Relaxed structures: Sr

In pure Sr, every Sr atom was replaced by Mg, Ca, Ba or La. Each began in the structure of Sr, and the atoms and the lattice relaxed within its symmetry.

Ba (P63/mmc), relaxed in PBEsol (VASP):
{"group": "P6_3/mmc", "cell": {"a": 4.377, "c": 14.218}, "sites": [["Ba", "2a", 0, 0, 0], ["Ba", "2c", "1/3", "2/3", 0.25]]}

La (P63/mmc), relaxed in PBEsol (VASP):
{"group": "P6_3/mmc", "cell": {"a": 3.672, "c": 11.722}, "sites": [["La", "2a", 0, 0, 0], ["La", "2c", "1/3", "2/3", 0.25]]}
